Computed properties of Mn3P2Cl2 (C2/m)

This crystal was built from Ni3P2Cl2 (C2/m; itself made from Ni3Se4 by substitution) by replacing Ni by Mn.

PBE: plane-wave DFT (VASP), gave the structure
MACE-MPA-0: machine-learned potential, relaxed for itself

Computing times, on virtual CPUs of a shared server
Method | k-points | One run
PBE (VASP) | 11×6×11 | 3 min on 12 CPUs
MACE-MPA-0 | n/a | under 1 s on 1 CPU
One run is the wall time to compute the 7-atom cell from scratch, at fixed geometry with those k-points, plus any analysis of its bands, orbitals and charges, which differs between methods.

The formation energy's elemental references include antiferromagnetic fcc Mn and orthorhombic P. Bulk Mn3P2Cl2 was computed with parallel spins. At its relaxed geometry under PBE, one antiparallel start ends about 25 meV per magnetic atom lower, so the moment, gap and stability given are not the ground state's.

The crystal is monoclinic (C2/m). Its primitive cell in JSON:
{"lattice_angstrom": [[0.0, 3.3619, 0.0], [-3.1384, 0.0, 5.7881], [6.3589, -1.681, 0.0928]], "species": ["P", "P", "Cl", "Cl", "Mn", "Mn", "Mn"], "fractional": [[0.373, 0.0336, 0.7461], [0.627, 0.9664, 0.2539], [0.8678, 0.5109, 0.7355], [0.1322, 0.4891, 0.2645], [0.0, 0.0, 0.0], [0.7495, 0.7782, 0.4991], [0.2505, 0.2218, 0.5009]]}

At 0 K, MACE-MPA-0 finds no imaginary vibration in a supercell of 14 atoms.

Property | Method and value
Formation energy (eV/atom) | PBE gives −0.463, MACE-MPA-0 gives −0.525
Spin moment per atom (μB) | PBE gives 1.50
Volume per atom (Å³) | PBE gives 17.82, MACE-MPA-0 gives 17.59
Bulk modulus (GPa) | MACE-MPA-0 gives 36

It has no band gap in PBE, and the states at the Fermi level are mainly Mn d.